Relaxed structures: MgPb2SnSe4

Superlattices of MgPb2SnSe4 and MgPb2SnS4 were built with (100) interfaces. Each has n planes of Se and then n of S, and n was varied. Indices refer to the conventional cell of the ordered crystal (C2/m). On the hexagonal axes of the simpler crystal in which Mg and Sn aren't told apart, (100) is of the type {0001}. Each stands free: its atoms and lattice relaxed, so the two kinds of layer share one in-plane lattice. The two pure crystals are given unstrained, in the same structure.

MgPb2SnSe2S2 (Cm), 1 + 1 superlattice, relaxed in PBEsol (VASP):
{"group": "Cm", "cell": {"a": 13.67, "b": 4.091, "c": 7.138, "beta": 100.31}, "sites": [["Mg", "2a", 0.4915, 0.5, 0.996], ["Pb", "2a", 0.2546, 0, 0.7563], ["Pb", "2a", 0.2549, 0.5, 0.2473], ["S", "2a", 0.384, 0.5, 0.6489], ["S", "2a", 0.3904, 0, 0.1093], ["Se", "2a", 0.1109, 0.5, 0.8859], ["Se", "2a", 0.1169, 0, 0.3538], ["Sn", "2a", 0.4968, 0, 0.5024]]}

MgPb2SnSe2S2 (Cm), 1 + 1 superlattice, relaxed in r2SCAN (VASP):
{"group": "Cm", "cell": {"a": 13.812, "b": 4.126, "c": 7.237, "beta": 100.51}, "sites": [["Mg", "2a", 0.491, 0.5, 0.9969], ["Pb", "2a", 0.2525, 0.5, 0.246], ["Pb", "2a", 0.2569, 0, 0.7584], ["S", "2a", 0.3856, 0.5, 0.6525], ["S", "2a", 0.3897, 0, 0.1049], ["Se", "2a", 0.111, 0.5, 0.8853], ["Se", "2a", 0.1156, 0, 0.3501], ["Sn", "2a", 0.4978, 0, 0.5061]]}

MgPb2SnSe2S2 (P21/m), 2 + 2 superlattice, relaxed in PBEsol (VASP):
{"group": "P2_1/m", "cell": {"a": 7.162, "b": 4.091, "c": 13.647, "beta": 100.5}, "sites": [["Mg", "2e", 0.0055, 0.25, 0.2643], ["Pb", "2e", 0.2437, 0.75, 0.4985], ["Pb", "2e", 0.2475, 0.25, 0.0026], ["S", "2e", 0.1036, 0.25, 0.636], ["S", "2e", 0.3474, 0.25, 0.3717], ["Se", "2e", 0.118, 0.75, 0.1434], ["Se", "2e", 0.3554, 0.75, 0.8612], ["Sn", "2e", 0.4998, 0.75, 0.2585]]}

MgPb2SnSe2S2 (P21/m), 2 + 2 superlattice, relaxed in r2SCAN (VASP):
{"group": "P2_1/m", "cell": {"a": 7.27, "b": 4.126, "c": 13.79, "beta": 100.79}, "sites": [["Mg", "2e", 0.0039, 0.25, 0.2653], ["Pb", "2e", 0.2416, 0.75, 0.4954], ["Pb", "2e", 0.2463, 0.25, 0.0014], ["S", "2e", 0.0995, 0.25, 0.6367], ["S", "2e", 0.3405, 0.25, 0.3701], ["Se", "2e", 0.1194, 0.75, 0.1422], ["Se", "2e", 0.3554, 0.75, 0.86], ["Sn", "2e", 0.4978, 0.75, 0.2575]]}

MgPb2SnS4 (C2/m), relaxed in HSE06 (VASP):
{"group": "C2/m", "cell": {"a": 13.544, "b": 4.045, "c": 7.094, "beta": 100.57}, "sites": [["Mg", "2a", 0, 0, 0], ["Pb", "4i", 0.2447, 0.5, 0.2406], ["S", "4i", 0.1102, 0.5, 0.8898], ["S", "4i", 0.1141, 0, 0.3466], ["Sn", "2d", 0, 0.5, 0.5]]}
